Relaxed structures: Ti3TaMn2

The outermost plane of Mn on both faces of a (101) film of Ti3TaMn2 was replaced by Cr, Cu or Re. The film has 24 atoms in its cell. They relaxed, at the in-plane lattice that an earlier step gave it.

A (101) film of Ti3TaMn2, about 11 Å thick (on the ordered crystal's own axes), spin-polarized, relaxed in PBEsol:
24
Lattice="10.1315 0 0 0 2.9614 0 0 0 23.4581" pbc="T T F"
Mn 1.265 1.481 6.569
Ti 6.51 0 6.75
Ti 9.342 0 7.502
Ta 4.224 1.481 7.504
Ti 2.003 0 8.407
Mn 7.322 1.481 8.37
Mn 0.087 1.481 9.222
Ti 5.575 0 9.466
Ti 8.343 0 10.31
Ta 3.335 1.481 10.373
Ti 0.952 0 11.131
Mn 6.526 1.481 11.308
Mn 9.378 1.481 12.15
Ti 4.821 0 12.327
Ti 7.561 0 13.148
Ta 2.438 1.481 13.085
Ti 0.198 0 13.992
Mn 5.685 1.481 14.236
Ti 3.77 0 15.051
Mn 8.582 1.481 15.088
Ti 6.562 0 15.956
Ta 1.549 1.481 15.954
Ti 9.394 0 16.708
Mn 4.508 1.481 16.889

A (101) film of Ti3TaMn2, about 11 Å thick (on the ordered crystal's own axes), spin-polarized, relaxed in r2SCAN (doubtful):
24
Lattice="10.1315 0 0 0 2.9614 0 0 0 23.4581" pbc="T T F"
Mn 1.333 1.481 6.19
Ti 6.484 0 6.671
Ti 9.281 0 7.469
Ta 4.172 1.481 7.496
Ti 1.9 0 8.325
Mn 7.334 1.481 8.319
Mn 0.072 1.481 9.207
Ti 5.598 0 9.444
Ti 8.348 0 10.305
Ta 3.324 1.481 10.335
Ti 0.952 0 11.12
Mn 6.522 1.481 11.29
Mn 9.382 1.481 12.168
Ti 4.82 0 12.338
Ta 2.449 1.481 13.123
Ti 7.555 0 13.153
Ti 0.174 0 14.014
Mn 5.701 1.481 14.251
Ti 3.873 0 15.133
Mn 8.57 1.481 15.139
Ti 6.623 0 15.989
Ta 1.601 1.481 15.962
Ti 9.42 0 16.787
Mn 4.439 1.481 17.269

A (101) film of Ti3TaMn2, about 11 Å thick (on the ordered crystal's own axes), with Cr for the outermost Mn, spin-polarized, relaxed in PBEsol:
24
Lattice="10.1315 0 0 0 2.9614 0 0 0 23.3191" pbc="T T F"
Cr 1.375 1.481 6.455
Ti 6.505 0 6.675
Ti 9.347 0 7.444
Ta 4.21 1.481 7.449
Ti 1.974 0 8.345
Mn 7.327 1.481 8.291
Mn 0.073 1.481 9.144
Ti 5.583 0 9.391
Ti 8.339 0 10.243
Ta 3.334 1.481 10.307
Ti 0.947 0 11.063
Mn 6.525 1.481 11.238
Mn 9.379 1.481 12.081
Ti 4.826 0 12.256
Ta 2.438 1.481 13.012
Ti 7.565 0 13.076
Ti 0.19 0 13.928
Mn 5.699 1.481 14.175
Ti 3.799 0 14.974
Mn 8.577 1.481 15.028
Ti 6.557 0 15.875
Ta 1.562 1.481 15.87
Ti 9.399 0 16.644
Cr 4.398 1.481 16.864

A (101) film of Ti3TaMn2, about 11 Å thick (on the ordered crystal's own axes), with Cr for the outermost Mn, spin-polarized, relaxed in r2SCAN:
24
Lattice="10.1315 0 0 0 2.9614 0 0 0 23.3191" pbc="T T F"
Cr 1.505 1.481 6.11
Ti 6.485 0 6.595
Ti 9.3 0 7.43
Ta 4.184 1.481 7.422
Ti 1.892 0 8.249
Mn 7.355 1.481 8.239
Mn 0.066 1.481 9.146
Ti 5.615 0 9.373
Ti 8.351 0 10.242
Ta 3.329 1.481 10.249
Ti 0.975 0 11.065
Mn 6.52 1.481 11.221
Mn 9.384 1.481 12.098
Ti 4.798 0 12.254
Ti 7.553 0 13.077
Ta 2.444 1.481 13.07
Ti 0.158 0 13.946
Mn 5.707 1.481 14.173
Ti 3.88 0 15.07
Mn 8.549 1.481 15.08
Ti 6.604 0 15.889
Ta 1.589 1.481 15.897
Ti 9.419 0 16.724
Cr 4.267 1.481 17.209

A (101) film of Ti3TaMn2, about 11 Å thick (on the ordered crystal's own axes), with Cu for the outermost Mn, relaxed in PBEsol:
24
Lattice="10.1315 0 0 0 2.9614 0 0 0 23.3191" pbc="T T F"
Cu 1.369 1.481 6.417
Ti 6.597 0 6.688
Ta 4.321 1.481 7.394
Ti 9.402 0 7.538
Ti 2.107 0 8.287
Mn 7.381 1.481 8.326
Mn 0.125 1.481 9.188
Ti 5.576 0 9.398
Ti 8.346 0 10.265
Ta 3.353 1.481 10.31
Ti 0.96 0 11.041
Mn 6.525 1.481 11.234
Mn 9.379 1.481 12.085
Ti 4.813 0 12.278
Ta 2.419 1.481 13.009
Ti 7.558 0 13.054
Ti 0.197 0 13.921
Mn 5.647 1.481 14.131
Ti 3.665 0 15.032
Mn 8.523 1.481 14.993
Ti 6.502 0 15.781
Ta 1.452 1.481 15.925
Ti 9.307 0 16.631
Cu 4.404 1.481 16.902

A (101) film of Ti3TaMn2, about 11 Å thick (on the ordered crystal's own axes), with Cu for the outermost Mn, relaxed in r2SCAN:
24
Lattice="10.1315 0 0 0 2.9614 0 0 0 23.3191" pbc="T T F"
Cu 1.329 1.481 6.34
Ti 6.517 0 6.597
Ta 4.251 1.481 7.347
Ti 9.323 0 7.48
Ti 2.007 0 8.248
Mn 7.358 1.481 8.255
Mn 0.103 1.481 9.158
Ti 5.576 0 9.367
Ti 8.339 0 10.247
Ta 3.334 1.481 10.285
Ti 0.947 0 11.046
Mn 6.525 1.481 11.214
Mn 9.379 1.481 12.105
Ti 4.826 0 12.273
Ta 2.439 1.481 13.034
Ti 7.565 0 13.072
Ti 0.196 0 13.952
Mn 5.67 1.481 14.162
Ti 3.765 0 15.071
Mn 8.546 1.481 15.064
Ti 6.581 0 15.839
Ta 1.522 1.481 15.972
Ti 9.387 0 16.722
Cu 4.443 1.481 16.979

A (101) film of Ti3TaMn2, about 11 Å thick (on the ordered crystal's own axes), with Re for the outermost Mn, relaxed in PBEsol:
24
Lattice="10.1315 0 0 0 2.9614 0 0 0 23.3191" pbc="T T F"
Ti 6.53 0 6.62
Re 1.565 1.481 6.587
Ta 4.189 1.481 7.269
Ti 9.441 0 7.409
Mn 7.319 1.481 8.25
Ti 2.076 0 8.435
Mn 0.061 1.481 9.148
Ti 5.505 0 9.307
Ti 8.284 0 10.208
Ta 3.347 1.481 10.386
Ti 0.864 0 11.069
Mn 6.53 1.481 11.203
Mn 9.374 1.481 12.116
Ti 4.908 0 12.251
Ta 2.425 1.481 12.933
Ti 7.62 0 13.111
Ti 0.267 0 14.012
Mn 5.711 1.481 14.171
Ti 3.696 0 14.884
Mn 8.585 1.481 15.069
Ti 6.463 0 15.91
Ta 1.583 1.481 16.05
Ti 9.374 0 16.699
Re 4.208 1.481 16.733

A (101) film of Ti3TaMn2, about 11 Å thick (on the ordered crystal's own axes), with Re for the outermost Mn, relaxed in r2SCAN:
24
Lattice="10.1315 0 0 0 2.9614 0 0 0 23.3191" pbc="T T F"
Ti 6.498 0 6.542
Re 1.551 1.481 6.495
Ta 4.166 1.481 7.18
Ti 9.401 0 7.38
Mn 7.325 1.481 8.203
Ti 2.05 0 8.372
Mn 0.077 1.481 9.129
Ti 5.504 0 9.277
Ti 8.286 0 10.194
Ta 3.328 1.481 10.379
Ti 0.851 0 11.058
Mn 6.528 1.481 11.183
Mn 9.376 1.481 12.136
Ti 4.922 0 12.261
Ta 2.445 1.481 12.94
Ti 7.618 0 13.125
Ti 0.268 0 14.042
Mn 5.696 1.481 14.19
Ti 3.723 0 14.947
Mn 8.579 1.481 15.116
Ti 6.503 0 15.939
Ta 1.606 1.481 16.139
Ti 9.406 0 16.777
Re 4.222 1.481 16.824
